Relaxed structures: Hf2ZrNi4Si4

In Hf2ZrNi4Si4, a fraction x of the Hf atoms was replaced by Ti. Every composition used one cell of 11 atoms with 2 of these sites, and the atoms and the lattice relaxed.

Hf2ZrNi4Si4 (Immm), relaxed in vdW-DF2 (VASP):
{"group": "Immm", "cell": {"a": 3.917, "b": 6.524, "c": 12.917}, "sites": [["Hf", "4i", 0, 0, 0.3735], ["Ni", "8l", 0, 0.2006, 0.1757], ["Si", "4g", 0, 0.3075, 0], ["Si", "4j", 0, 0.5, 0.2854], ["Zr", "2b", 0, 0.5, 0.5]]}

Hf2ZrNi4Si4 (Immm), relaxed in r2SCAN+rVV10 (our DFT code):
{"group": "Immm", "cell": {"a": 3.822, "b": 6.34, "c": 12.56}, "sites": [["Hf", "4i", 0, 0, 0.3733], ["Ni", "8l", 0, 0.1994, 0.1768], ["Si", "4g", 0, 0.3071, 0], ["Si", "4j", 0, 0.5, 0.2854], ["Zr", "2b", 0, 0.5, 0.5]]}

HfTiZrNi4Si4 (Imm2), relaxed in PBEsol (our DFT code):
{"group": "Imm2", "cell": {"a": 3.761, "b": 6.338, "c": 12.373}, "sites": [["Hf", "2a", 0, 0, 0.3756], ["Ni", "4d", 0, 0.1984, 0.8229], ["Ni", "4d", 0, 0.1999, 0.1767], ["Si", "2b", 0, 0.5, 0.2804], ["Si", "2b", 0, 0.5, 0.7147], ["Si", "4d", 0, 0.3093, 0.0031], ["Ti", "2a", 0, 0, 0.625], ["Zr", "2b", 0, 0.5, 0.499]]}

HfTiZrNi4Si4 (Imm2), relaxed in vdW-DF2 (VASP):
{"group": "Imm2", "cell": {"a": 3.861, "b": 6.532, "c": 12.747}, "sites": [["Hf", "2a", 0, 0, 0.3755], ["Ni", "4d", 0, 0.1997, 0.8238], ["Ni", "4d", 0, 0.2015, 0.176], ["Si", "2b", 0, 0.5, 0.2803], ["Si", "2b", 0, 0.5, 0.7145], ["Si", "4d", 0, 0.3106, 0.0031], ["Ti", "2a", 0, 0, 0.6249], ["Zr", "2b", 0, 0.5, 0.499]]}

HfTiZrNi4Si4 (Imm2), relaxed in r2SCAN+rVV10 (our DFT code):
{"group": "Imm2", "cell": {"a": 3.768, "b": 6.348, "c": 12.393}, "sites": [["Hf", "2a", 0, 0, 0.3752], ["Ni", "4d", 0, 0.1986, 0.8226], ["Ni", "4d", 0, 0.2003, 0.1768], ["Si", "2b", 0, 0.5, 0.2806], ["Si", "2b", 0, 0.5, 0.7145], ["Si", "4d", 0, 0.31, 0.0031], ["Ti", "2a", 0, 0, 0.6256], ["Zr", "2b", 0, 0.5, 0.499]]}

HfTiZrNi4Si4 (Imm2), relaxed in HSE06 (our DFT code):
{"group": "Imm2", "cell": {"a": 3.773, "b": 6.353, "c": 12.407}, "sites": [["Hf", "2a", 0, 0, 0.3751], ["Ni", "4d", 0, 0.199, 0.8224], ["Ni", "4d", 0, 0.2015, 0.177], ["Si", "2b", 0, 0.5, 0.2805], ["Si", "2b", 0, 0.5, 0.7137], ["Si", "4d", 0, 0.31, 0.0036], ["Ti", "2a", 0, 0, 0.6259], ["Zr", "2b", 0, 0.5, 0.4988]]}

Ti2ZrNi4Si4 (Immm), relaxed in vdW-DF2 (VASP):
{"group": "Immm", "cell": {"a": 3.798, "b": 6.541, "c": 12.562}, "sites": [["Ni", "8l", 0, 0.2005, 0.1759], ["Si", "4g", 0, 0.3139, 0], ["Si", "4j", 0, 0.5, 0.2798], ["Ti", "4i", 0, 0, 0.3773], ["Zr", "2b", 0, 0.5, 0.5]]}

Ti2ZrNi4Si4 (Immm), relaxed in r2SCAN+rVV10 (our DFT code):
{"group": "Immm", "cell": {"a": 3.709, "b": 6.358, "c": 12.211}, "sites": [["Ni", "8l", 0, 0.1994, 0.177], ["Si", "4g", 0, 0.313, 0], ["Si", "4j", 0, 0.5, 0.2801], ["Ti", "4i", 0, 0, 0.3765], ["Zr", "2b", 0, 0.5, 0.5]]}

Ti2ZrNi4Si4 (Immm), relaxed in HSE06 (our DFT code):
{"group": "Immm", "cell": {"a": 3.71, "b": 6.355, "c": 12.214}, "sites": [["Ni", "8l", 0, 0.2004, 0.177], ["Si", "4g", 0, 0.3131, 0], ["Si", "4j", 0, 0.5, 0.2805], ["Ti", "4i", 0, 0, 0.3764], ["Zr", "2b", 0, 0.5, 0.5]]}
